Relaxed structures: CoWP

Biaxial strain was applied to CoWP in the (001) plane. Positive strain is tensile. Indices refer to the conventional cell of the ordered crystal (Pnma). The atoms and the rest of the lattice relaxed, so that the only stress is the imposed one.

CoWP (Pnma), -0.5% biaxial strain in the (001) plane, relaxed in PBE (VASP):
{"group": "Pnma", "cell": {"a": 5.757, "b": 3.734, "c": 6.776}, "sites": [["Co", "4c", 0.1411, 0.75, 0.93], ["P", "4c", 0.2326, 0.25, 0.1208], ["W", "4c", 0.0317, 0.75, 0.331]]}

CoWP (Pnma), +0.5% biaxial strain in the (001) plane, relaxed in PBE (VASP):
{"group": "Pnma", "cell": {"a": 5.815, "b": 3.772, "c": 6.72}, "sites": [["Co", "4c", 0.1408, 0.75, 0.9305], ["P", "4c", 0.2317, 0.25, 0.1209], ["W", "4c", 0.0325, 0.75, 0.3315]]}

CoWP (Pnma), +1% biaxial strain in the (001) plane, relaxed in PBE (VASP):
{"group": "Pnma", "cell": {"a": 5.844, "b": 3.791, "c": 6.694}, "sites": [["Co", "4c", 0.1407, 0.75, 0.9308], ["P", "4c", 0.2312, 0.25, 0.1209], ["W", "4c", 0.0329, 0.75, 0.3319]]}

CoWP (Pnma), +1% biaxial strain in the (001) plane, other dimensions held, relaxed in PBE (VASP):
{"group": "Pnma", "cell": {"a": 5.844, "b": 3.791, "c": 6.748}, "sites": [["Co", "4c", 0.1403, 0.75, 0.9302], ["P", "4c", 0.2318, 0.25, 0.121], ["W", "4c", 0.033, 0.75, 0.3322]]}
